Relaxed structures: AuSn4

In AuSn4, every Sn atom was replaced by In, Sb or Bi. Each began in the structure of AuSn4, and the atoms and the lattice relaxed within its symmetry.

AuBi4 (Ccce), held on the lattice of AuSn4, relaxed in PBEsol:
{"group": "Ccce", "origin": 2, "cell": {"a": 6.49, "b": 11.763, "c": 6.523}, "sites": [["Au", "4b", 0, 0.25, 0.75], ["Bi", "16i", 0.1614, 0.1175, 0.0823]]}
